Relaxed structures: InGaN2

A uniaxial stress strained InGaN2 along [010]. Positive strain is tensile. Indices refer to the conventional cell of the ordered crystal (Pmc21). The atoms and the rest of the lattice relaxed, so that the only stress is the imposed one.

InGaN2 (Pmc21), -1.5% uniaxial strain along [010], relaxed in PBEsol (VASP):
{"group": "Pmc2_1", "cell": {"a": 3.357, "b": 5.756, "c": 5.468}, "sites": [["Ga", "2a", 0, 0.3384, 0.4979], ["In", "2b", 0.5, 0.1746, 0.9977], ["N", "2a", 0, 0.355, 0.1427], ["N", "2b", 0.5, 0.1855, 0.6017]]}

InGaN2 (Pmc21), -0.75% uniaxial strain along [010], relaxed in PBEsol (VASP):
{"group": "Pmc2_1", "cell": {"a": 3.348, "b": 5.8, "c": 5.46}, "sites": [["Ga", "2a", 0, 0.3388, 0.4981], ["In", "2b", 0.5, 0.174, 0.9983], ["N", "2a", 0, 0.356, 0.1422], ["N", "2b", 0.5, 0.1846, 0.6014]]}

InGaN2 (Pmc21), +0.75% uniaxial strain along [010], relaxed in PBEsol (VASP):
{"group": "Pmc2_1", "cell": {"a": 3.33, "b": 5.888, "c": 5.44}, "sites": [["Ga", "2a", 0, 0.3396, 0.4985], ["In", "2b", 0.5, 0.1728, 0.9996], ["N", "2a", 0, 0.3579, 0.1412], ["N", "2b", 0.5, 0.183, 0.6008]]}

InGaN2 (Pmc21), +1.5% uniaxial strain along [010], relaxed in PBEsol (VASP):
{"group": "Pmc2_1", "cell": {"a": 3.322, "b": 5.932, "c": 5.431}, "sites": [["Ga", "2a", 0, 0.34, 0.4987], ["In", "2b", 0.5, 0.1723, 0.0003], ["N", "2a", 0, 0.3587, 0.1407], ["N", "2b", 0.5, 0.1822, 0.6004]]}

InGaN2 (Pmc21), +1.5% uniaxial strain along [010], other dimensions held, relaxed in PBEsol (VASP):
{"group": "Pmc2_1", "cell": {"a": 3.339, "b": 5.932, "c": 5.45}, "sites": [["Ga", "2a", 0, 0.34, 0.4985], ["In", "2b", 0.5, 0.1725, 0.0001], ["N", "2a", 0, 0.3582, 0.1407], ["N", "2b", 0.5, 0.1827, 0.6006]]}
